Relaxed structures: LiFeP

In LiFeP, one P atom in 8 was replaced by C, S or As. All runs used one cell of 24 atoms, in which the atoms and the lattice relaxed.

LiFeP (P4/nmm), relaxed in PBE (GPAW):
{"group": "P4/nmm", "origin": 2, "cell": {"a": 3.699, "c": 5.895}, "sites": [["Fe", "2a", 0.25, 0.75, 0], ["Li", "2c", 0.25, 0.25, 0.3464], ["P", "2c", 0.25, 0.25, 0.791]]}

S substituting for P in LiFeP (P4/nmm), 1 in 8, relaxed in PBE (GPAW):
{"group": "I4mm", "cell": {"a": 7.407, "c": 11.719}, "sites": [["Fe", "8d", 0, 0.2483, 0.4981], ["Fe", "8d", 0, 0.2512, 0.0013], ["Li", "2a", 0, 0, 0.1736], ["Li", "2a", 0, 0, 0.6737], ["Li", "4b", 0, 0.5, 0.1727], ["Li", "8c", 0.2421, 0.2421, 0.8269], ["P", "2a", 0, 0, 0.8979], ["P", "4b", 0, 0.5, 0.3947], ["P", "8c", 0.2491, 0.2491, 0.6048], ["S", "2a", 0, 0, 0.396]]}

As substituting for P in LiFeP (P4/nmm), 1 in 8, relaxed in PBE (GPAW):
{"group": "I4mm", "cell": {"a": 7.421, "c": 11.858}, "sites": [["As", "2a", 0, 0, 0.3833], ["Fe", "8d", 0, 0.2504, 0.0011], ["Fe", "8d", 0, 0.2522, 0.5016], ["Li", "2a", 0, 0, 0.1658], ["Li", "2a", 0, 0, 0.673], ["Li", "4b", 0, 0.5, 0.1745], ["Li", "8c", 0.2442, 0.2442, 0.8273], ["P", "2a", 0, 0, 0.8976], ["P", "4b", 0, 0.5, 0.3968], ["P", "8c", 0.2496, 0.2496, 0.6045]]}
